Relaxed structures: La2OSe2

In La2OSe2, a fraction x of the Se atoms was replaced by S. Every composition used one cell of 20 atoms with 8 of these sites, and the atoms and the lattice relaxed.

La2OS2 (P21/c), relaxed in PBEsol (VASP):
{"group": "P2_1/c", "cell": {"a": 8.584, "b": 7.252, "c": 7.098, "beta": 97.91}, "sites": [["La", "4e", 0.1387, 0.5567, 0.7524], ["La", "4e", 0.4154, 0.1275, 0.6922], ["O", "4e", 0.3829, 0.0884, 0.3496], ["S", "4e", 0.0793, 0.2276, 0.5253], ["S", "4e", 0.3294, 0.6554, 0.4499]]}
